Cubic PdBiAs from first principles

The starting structure is a calculated one from the Alexandria database (agm003606730).

Method
Structure relaxed by r2SCAN in our DFT code. Also run on that structure: the hybrid HSE06 (our DFT code). Relaxed separately: PBEsol (our DFT code) and the machine-learned potential PET-MAD-S 1.6.

Computing times, on virtual CPUs of a shared AMD EPYC server
Method | k-points | One run
r2SCAN (our DFT code) | 5×5×5 | 63 s on 1 CPU
r2SCAN (VASP) | 5×5×5 | not given
PBEsol (our DFT code) | 5×5×5 | 37 s on 1 CPU
r2SCAN+SOC (our DFT code) | 5×5×5 | 93 s on 2 CPUs
SCAN+rVV10 (VASP) | 5×5×5 | not given
HSE06 (our DFT code) | 5×5×5 | 75 s on 8 CPUs
PET-MAD-S 1.6 | n/a | under 1 s on 1 CPU
One run is the wall time to compute the 12-atom cell from scratch, at fixed geometry with those k-points, plus any analysis of its bands, orbitals and charges, which differs between methods.

HSE06 tends to make a metal's bands too wide and its moments too large, so a GGA is often nearer to measurement. The density of states is a broadened average over interpolated bands, and can be 20% or more from the value at the Fermi level itself.

Structure
The crystal is cubic (P213). Its primitive cell in fractional coordinates:
a, b, c = 6.405, 6.405, 6.405 Å; α, β, γ = 90°, 90°, 90°
As 0.624 0.624 0.624
As 0.876 0.376 0.124
As 0.124 0.876 0.376
As 0.376 0.124 0.876
Pd 0.0191 0.0191 0.0191
Pd 0.4809 0.9809 0.5191
Pd 0.5191 0.4809 0.9809
Pd 0.9809 0.5191 0.4809
Bi 0.3751 0.3751 0.3751
Bi 0.1249 0.6249 0.8751
Bi 0.8751 0.1249 0.6249
Bi 0.6249 0.8751 0.1249

Stability
At 0 K, PBEsol finds no imaginary vibration at the zone centre.

Properties
Property | r2SCAN | HSE06 | PBEsol | PET-MAD-S 1.6
Formation energy (eV/atom) | −0.242 | n/a | −0.257 | −0.241
Volume per atom (Å³) | 21.89 | n/a | 21.34 | 22.00
Bulk modulus (GPa) | n/a | n/a | 103 | 90
Density of states within 0.4 eV of E_F (states/eV per atom) | 0.39 | 0.33 | 0.42 | n/a
Highest phonon at Γ (cm⁻¹) | n/a | n/a | 203 | 193

It has no band gap in r2SCAN. It has none in HSE06 either.